SnZrGe2 (R3m)

This crystal was derived from SnSiGe2 (R3m; itself made from Ge by substitution) by replacing Si by Zr.

How was it computed?
Structure relaxed by PBEsol in the program VASP. Relaxed separately: the machine-learned potential PET-OMat-S.

Computing times, on virtual CPUs of a shared server
Method | k-points | One run
PBEsol (VASP) | 10×10×10 | 2.8 min on 1 CPU
PET-OMat-S | n/a | under 1 s on 1 CPU
One run is the wall time to compute the 4-atom cell from scratch, at fixed geometry with those k-points, plus any analysis of its bands, orbitals and charges, which differs between methods.

A machine-learned potential finds that this structure, once disturbed, distorts and gains at least 377 meV per atom. The density of states is a broadened average over interpolated bands, and can be 20% or more from the value at the Fermi level itself. The orbitals' densities at the program's own Fermi level add up to more than the PBEsol density of states. Two such values in three are over 10% too low, and some by half. The Fermi velocity is from interpolated bands, which at times puts it 10 to 20% too low.

Where are the atoms?
The crystal is trigonal (R3m). Its primitive cell in extended XYZ format, in Å:
4
Lattice="-2.1245 3.6798 0 2.1245 3.6798 0 -2.1245 -1.2266 -7.2698" pbc="T T T"
Zr -2.125 1.227 -6.34
Ge -2.125 3.68 -0.033
Ge -2.125 1.227 -3.665
Sn -2.125 3.68 -2.685

What does the calculation predict?
Property | PBEsol | PET-OMat-S
Formation energy (eV/atom) | 0.232 | 0.195
Volume per atom (Å³) | 28.42 | 29.71
Density of states at E_F (states/eV per atom) | 0.22 | n/a
Mean Fermi velocity (10⁵ m/s) | 2.7 | n/a

It has no band gap in PBEsol, and the states at the Fermi level are mainly Zr d and Ge p.

What is known of its stability?
At 0 K, PET-OMat-S finds a vibration that is very soft or unstable. In PBEsol it is unstable against its elements.